Monoclinic SSi3O8 from first principles

SSi3O8 was derived from TeSi3O8 (C2; itself made from SiO2 by substitution) by replacing Te by S.

Method
The geometry is from PBEsol (VASP, 520 eV cutoff) under symmetry constraints. Single-point runs followed with the hybrid HSE06@PBE (GPAW). Values from the machine-learned potential MACE-MPA-0 follow a separate relaxation.

Computing times, on virtual CPUs of a shared server
Method | k-points | One run
PBEsol (VASP) | 5×5×3 | not given
HSE06@PBE (GPAW) | 3×3×2 | 2.1 min on 2 CPUs
MACE-MPA-0 | n/a | 1.2 s on 1 CPU
One run is the wall time to compute the 12-atom cell from scratch, at fixed geometry with those k-points, plus any analysis of its bands, orbitals and charges, which differs between methods.

An atom moved by 1.2 Å as the cell relaxed, so its bonds may not be those that it was built with. The HSE06@PBE k-mesh misses a band edge, which was reached by a step of 0.08 eV along the PBEsol bands. The formation energy's elemental references include the S8 molecule.

Structure
The crystal is monoclinic (C2). Its primitive cell in POSCAR format:
SSi3O8
1.0
3.7508 -3.1741 -0.2168
3.7508 3.1741 -0.2168
-0.4662 0 6.9486
O Si S
8 3 1
Direct
0.9493 0.7307 0.0695
0.9049 0.2261 0.6707
0.7739 0.0951 0.3293
0.3059 0.5286 0.8145
0.2693 0.0507 0.9305
0.4714 0.6941 0.1855
0.4505 0.0865 0.5761
0.9135 0.5495 0.4239
0.7794 0.755 0.2608
0.2495 0.7505 0
0.245 0.2206 0.7392
0.6873 0.3127 0.5

Properties
Property | Method and value
Band gap (eV) | PBEsol gives 4.33, HSE06@PBE gives 5.95
Formation energy (eV/atom) | PBEsol gives −2.284
Volume per atom (Å³) | PBEsol gives 13.73, MACE-MPA-0 gives 14.42
Harmonic-mean electron mass (m_e) | PBEsol gives 1.473

In PBEsol the gap is indirect; the valence edge is mainly O p.

Stability
At 0 K, MACE-MPA-0 finds it unstable, with imaginary vibration at the zone centre (down to 108i cm⁻¹).